Relaxed structures: KLi2SbSe4

Films of KLi2SbSe4 with (100) faces were cut to different thicknesses. Each has the bulk's composition, and bare surfaces. Indices refer to the conventional cell of the ordered crystal (I-42m). The in-plane lattice was held at the bulk's, and all atoms relaxed.

The (100) surface of KLi2SbSe4 (I-42m), 3.5 Å film, relaxed in HSE06 (VASP):
8
Lattice="7.0299 0 0 0 8.9804 0 0 0 15.8832" pbc="T T F"
Se 2.054 1.505 6.603
Se 4.976 7.476 6.603
Sb 3.515 0 7.942
Li 0 1.451 7.942
K 3.515 4.49 7.942
Li 0 7.529 7.942
Se 4.976 1.505 9.28
Se 2.054 7.476 9.28

The (100) surface of KLi2SbSe4 (I-42m), 3.5 Å film, relaxed in PBEsol (VASP):
8
Lattice="7.0136 0 0 0 8.6612 0 0 0 15.8832" pbc="T T F"
Se 2.04 1.494 6.577
Se 4.974 7.167 6.577
Sb 3.507 0 7.942
Li 0 1.428 7.942
K 3.507 4.331 7.942
Li 0 7.233 7.942
Se 4.974 1.494 9.307
Se 2.04 7.167 9.307

The (100) surface of KLi2SbSe4 (I-42m), 3.5 Å film, relaxed in r2SCAN (VASP):
8
Lattice="7.0521 0 0 0 8.8334 0 0 0 15.8832" pbc="T T F"
Se 2.059 1.501 6.589
Se 4.993 7.333 6.589
Sb 3.526 0 7.942
Li 0 1.459 7.942
K 3.526 4.417 7.942
Li 0 7.374 7.942
Se 4.993 1.501 9.294
Se 2.059 7.333 9.294

The (100) surface of KLi2SbSe4 (I-42m), 7.0 Å film, relaxed in HSE06 (VASP):
16
Lattice="7.0299 0 0 0 8.9804 0 0 0 19.3899" pbc="T T F"
Se 2.161 1.574 6.493
Se 4.869 7.406 6.493
K 3.515 4.49 7.495
Sb 3.515 0 7.793
Li 0.527 1.628 8.434
Li 6.503 7.352 8.434
Se 5.14 1.214 9.283
Se 1.89 7.766 9.283
Se 1.625 3.276 10.107
Se 5.405 5.704 10.107
Li 4.042 2.862 10.956
Li 2.988 6.118 10.956
Sb 0 4.49 11.597
K 0 0 11.895
Se 5.676 2.916 12.897
Se 1.354 6.065 12.897

The (100) surface of KLi2SbSe4 (I-42m), 7.0 Å film, relaxed in PBEsol (VASP):
16
Lattice="7.0136 0 0 0 8.6612 0 0 0 19.3899" pbc="T T F"
Se 2.137 1.566 6.437
Se 4.877 7.095 6.437
K 3.507 4.331 7.561
Sb 3.507 0 7.747
Li 0.583 1.503 8.428
Li 6.43 7.158 8.428
Se 5.161 1.205 9.25
Se 1.852 7.456 9.25
Se 1.655 3.125 10.14
Se 5.359 5.536 10.14
Li 4.09 2.827 10.962
Li 2.924 5.834 10.962
Sb 0 4.331 11.643
K 0 0 11.829
Se 5.644 2.764 12.953
Se 1.37 5.897 12.953

The (100) surface of KLi2SbSe4 (I-42m), 7.0 Å film, relaxed in r2SCAN (VASP):
16
Lattice="7.0521 0 0 0 8.8334 0 0 0 19.3899" pbc="T T F"
Se 2.153 1.559 6.438
Se 4.9 7.275 6.438
K 3.526 4.417 7.577
Sb 3.526 0 7.747
Li 0.515 1.636 8.376
Li 6.537 7.198 8.376
Se 5.149 1.255 9.235
Se 1.903 7.579 9.235
Se 1.623 3.162 10.155
Se 5.429 5.671 10.155
Li 4.041 2.781 11.014
Li 3.011 6.053 11.014
Sb 0 4.417 11.642
K 0 0 11.812
Se 5.679 2.858 12.952
Se 1.373 5.976 12.952

The (100) surface of KLi2SbSe4 (I-42m), 10.5 Å film, relaxed in HSE06 (VASP):
24
Lattice="7.0299 0 0 0 8.9804 0 0 0 22.8966" pbc="T T F"
Se 2.058 1.466 6.472
Se 4.971 7.514 6.472
K 3.515 4.49 7.727
Sb 3.515 0 7.798
Li 0.257 1.76 8.217
Li 6.773 7.22 8.217
Se 4.955 1.436 9.272
Se 2.075 7.545 9.272
Se 1.482 3.087 10.031
Se 5.548 5.893 10.031
K 0 0 11.448
Li 3.515 2.235 11.448
Sb 0 4.49 11.448
Li 3.515 6.746 11.448
Se 5.548 3.087 12.866
Se 1.482 5.893 12.866
Se 2.075 1.436 13.625
Se 4.955 7.545 13.625
Li 6.773 1.76 14.679
Li 0.257 7.22 14.679
Sb 3.515 0 15.099
K 3.515 4.49 15.169
Se 4.971 1.466 16.424
Se 2.058 7.514 16.424

The (100) surface of KLi2SbSe4 (I-42m), 10.5 Å film, relaxed in PBEsol (VASP):
24
Lattice="7.0136 0 0 0 8.6612 0 0 0 22.8966" pbc="T T F"
Se 2.038 1.448 6.458
Se 4.976 7.213 6.458
Sb 3.507 0 7.811
K 3.507 4.331 7.754
Li 0.243 1.685 8.209
Li 6.77 6.976 8.209
Se 4.957 1.442 9.299
Se 2.057 7.219 9.299
Se 1.502 2.929 10.013
Se 5.512 5.732 10.013
K 0 0 11.448
Li 3.507 2.144 11.448
Sb 0 4.331 11.448
Li 3.507 6.517 11.448
Se 5.512 2.929 12.883
Se 1.502 5.732 12.883
Se 2.057 1.442 13.597
Se 4.957 7.219 13.597
Li 6.77 1.685 14.688
Li 0.243 6.976 14.688
Sb 3.507 0 15.085
K 3.507 4.331 15.143
Se 4.976 1.448 16.439
Se 2.038 7.213 16.439

The (100) surface of KLi2SbSe4 (I-42m), 10.5 Å film, relaxed in r2SCAN (VASP):
24
Lattice="7.0521 0 0 0 8.8334 0 0 0 22.8966" pbc="T T F"
Se 2.057 1.456 6.44
Se 4.995 7.377 6.44
K 3.526 4.417 7.731
Sb 3.526 0 7.775
Li 0.257 1.735 8.208
Li 6.795 7.098 8.208
Se 4.976 1.432 9.268
Se 2.076 7.402 9.268
Se 1.498 3.016 10.026
Se 5.554 5.817 10.026
K 0 0 11.448
Li 3.526 2.184 11.448
Sb 0 4.417 11.448
Li 3.526 6.649 11.448
Se 5.554 3.016 12.871
Se 1.498 5.817 12.871
Se 2.076 1.432 13.629
Se 4.976 7.402 13.629
Li 6.795 1.735 14.688
Li 0.257 7.098 14.688
Sb 3.526 0 15.122
K 3.526 4.417 15.166
Se 4.995 1.456 16.457
Se 2.057 7.377 16.457
